Relaxed structures: Hg2Zn2SeTe3

In Hg2Zn2SeTe3, one Zn atom in 8 was replaced by V, In or Sb. All runs used one cell of 32 atoms, in which the atoms and the lattice relaxed.

V substituting for Zn in Hg2Zn2SeTe3 (P-4m2), 1 in 8, spin-polarized, relaxed in r2SCAN:
32
Lattice="0 8.7912 0 -8.8995 0 0 4.4498 4.3956 12.4247" pbc="T T T"
Se -6.803 6.593 0.001
Se -2.096 6.593 0.001
Zn -6.708 4.371 1.255
Zn -2.192 4.371 1.255
Zn -6.708 8.816 1.255
Zn -2.192 8.816 1.255
Te -4.45 4.422 2.67
Te 0 4.363 2.733
Te -4.45 8.765 2.67
Te 0 8.824 2.733
Hg -4.45 2.198 4.411
Hg 0 6.593 4.44
Hg 0 2.198 4.549
Hg -4.45 6.593 4.499
Te -6.642 2.198 6.201
Te -2.258 2.198 6.201
Te -2.205 6.593 6.198
Te 2.205 6.593 6.198
Hg -2.198 4.399 7.967
Hg 2.198 4.399 7.967
Hg -2.198 8.788 7.967
Hg 2.198 8.788 7.967
Te 0 4.334 9.739
Te -4.45 4.407 9.665
Te -4.45 8.78 9.665
Te 0 8.853 9.739
Zn -4.45 6.593 11.147
Zn 0 6.593 11.118
Zn -4.45 10.989 11.1
V 0 10.989 11.452
Se -2.228 6.593 12.39
Se 2.228 6.593 12.39

V substituting for Zn in Hg2Zn2SeTe3 (P-4m2), 1 in 8, spin-polarized, relaxed in PBEsol:
32
Lattice="0 8.7336 0 -8.7933 0 0 4.3967 4.3668 12.3218" pbc="T T T"
Zn -6.605 4.342 1.24
Zn -2.188 4.342 1.24
Zn -6.605 8.759 1.24
Zn -2.188 8.759 1.24
Te -4.397 4.39 2.679
Te 0 4.351 2.693
Te -4.397 8.711 2.679
Te 0 8.75 2.693
Hg -4.397 2.183 4.397
Hg 0 6.55 4.407
Hg 0 2.183 4.462
Hg -4.397 6.55 4.475
Te -6.581 2.183 6.148
Te -2.212 2.183 6.148
Te -2.172 6.55 6.162
Te 2.172 6.55 6.162
Hg -2.169 4.362 7.896
Hg 2.169 4.362 7.896
Hg -2.169 8.739 7.896
Hg 2.169 8.739 7.896
Te -4.397 4.374 9.588
Te -4.397 8.726 9.588
Te 0 4.276 9.68
Te 0 8.824 9.68
Zn 0 6.55 11.029
Zn -4.397 10.917 11.013
Zn -4.397 6.55 11.054
V 0 10.917 11.321
Se -2.197 6.55 12.287
Se 2.197 6.55 12.287
Se -2.277 10.917 12.309
Se 2.277 10.917 12.309

In substituting for Zn in Hg2Zn2SeTe3 (P-4m2), 1 in 8, relaxed in r2SCAN:
32
Lattice="0 8.8383 0 -8.9031 0 0 4.4516 4.4192 12.5991" pbc="T T T"
Se -6.834 6.629 0.119
Se -2.069 6.629 0.119
Zn -6.709 4.353 1.325
Zn -2.194 4.353 1.325
Zn -6.709 8.904 1.325
Zn -2.194 8.904 1.325
Te -4.452 4.418 2.721
Te -4.452 8.84 2.721
Te 0 4.371 2.801
Te 0 8.886 2.801
Hg -4.452 2.21 4.499
Hg -4.452 6.629 4.505
Hg 0 6.629 4.499
Hg 0 2.21 4.635
Te -6.673 6.629 6.241
Te -2.23 6.629 6.241
Te -6.64 11.048 6.303
Te -2.263 11.048 6.303
Hg -2.302 4.442 8.021
Hg 2.302 4.442 8.021
Hg -2.302 8.816 8.021
Hg 2.302 8.816 8.021
Te 0 4.504 9.725
Te 0 8.753 9.725
Te -4.452 4.418 9.849
Te -4.452 8.84 9.849
Zn -4.452 6.629 11.315
Zn 0 6.629 11.328
Zn -4.452 11.048 11.328
In 0 11.048 11.42
Se -2.228 6.629 12.578
Se 2.228 6.629 12.578

In substituting for Zn in Hg2Zn2SeTe3 (P-4m2), 1 in 8, relaxed in PBEsol:
32
Lattice="0 8.7777 0 -8.8409 0 0 4.4204 4.3889 12.4527" pbc="T T T"
Se -6.79 6.583 0.123
Se -2.051 6.583 0.123
Zn -6.66 4.325 1.311
Zn -2.181 4.325 1.311
Zn -6.66 8.841 1.311
Zn -2.181 8.841 1.311
Te -4.42 4.386 2.699
Te -4.42 8.781 2.699
Te 0 4.351 2.776
Te 0 8.816 2.776
Hg -4.42 2.194 4.454
Hg -4.42 6.583 4.45
Hg 0 6.583 4.466
Hg 0 2.194 4.566
Te -6.599 2.194 6.224
Te -2.242 2.194 6.224
Te -6.621 6.583 6.173
Te -2.22 6.583 6.173
Hg -2.281 4.406 7.927
Hg 2.281 4.406 7.927
Hg -2.281 8.761 7.927
Hg 2.281 8.761 7.927
Te 0 4.484 9.598
Te 0 8.682 9.598
Te -4.42 4.388 9.726
Te -4.42 8.778 9.726
Zn -4.42 6.583 11.183
Zn 0 6.583 11.204
Zn -4.42 10.972 11.188
In 0 10.972 11.279
Se -2.214 6.583 12.433
Se 2.214 6.583 12.433

Sb substituting for Zn in Hg2Zn2SeTe3 (P-4m2), 1 in 8, relaxed in r2SCAN:
32
Lattice="0 8.8295 0 -9.0906 0 0 4.5453 4.4148 12.3594" pbc="T T T"
Se -7.225 6.622 0.109
Se -1.865 6.622 0.109
Zn -6.927 4.373 1.278
Zn -2.164 4.373 1.278
Zn -6.927 8.872 1.278
Zn -2.164 8.872 1.278
Te -4.545 4.542 2.522
Te -4.545 8.702 2.522
Te 0 4.299 2.804
Te 0 8.946 2.804
Hg -4.545 2.207 4.114
Hg 0 6.622 4.349
Hg -4.545 6.622 4.533
Hg 0 2.207 4.762
Te -6.676 2.207 6.13
Te -2.414 2.207 6.13
Te -2.219 6.622 6.139
Te 2.219 6.622 6.139
Hg -2.287 4.406 7.884
Hg 2.287 4.406 7.884
Hg -2.287 8.839 7.884
Hg 2.287 8.839 7.884
Te -4.545 4.46 9.577
Te -4.545 8.784 9.577
Te 0 4.421 9.657
Te 0 8.823 9.657
Zn -4.545 11.037 10.922
Zn -4.545 6.622 11.107
Zn 0 6.622 11.138
Sb 0 11.037 11.642
Se -2.297 6.622 12.331
Se 2.297 6.622 12.331

Sb substituting for Zn in Hg2Zn2SeTe3 (P-4m2), 1 in 8, relaxed in PBEsol:
32
Lattice="0 8.7663 0 -9.0338 0 0 4.5169 4.3832 12.1698" pbc="T T T"
Se -7.206 6.575 0.11
Se -1.828 6.575 0.11
Zn -6.891 4.341 1.251
Zn -2.143 4.341 1.251
Zn -6.891 8.809 1.251
Zn -2.143 8.809 1.251
Te -4.517 4.532 2.465
Te -4.517 8.617 2.465
Te 0 4.268 2.768
Te 0 8.882 2.768
Hg -4.517 2.192 4.027
Hg 0 6.575 4.295
Hg -4.517 6.575 4.477
Hg 0 2.192 4.688
Te -6.625 2.192 6.025
Te -2.409 2.192 6.025
Te -2.2 6.575 6.055
Te 2.2 6.575 6.055
Hg -2.248 4.363 7.771
Hg 2.248 4.363 7.771
Hg -2.248 8.786 7.771
Hg 2.248 8.786 7.771
Te -4.517 4.44 9.407
Te -4.517 8.71 9.407
Te 0 4.361 9.528
Te 0 8.789 9.528
Zn -4.517 10.958 10.705
Zn -4.517 6.575 10.939
Zn 0 6.575 10.949
Sb 0 10.958 11.57
Se -2.279 6.575 12.132
Se 2.279 6.575 12.132
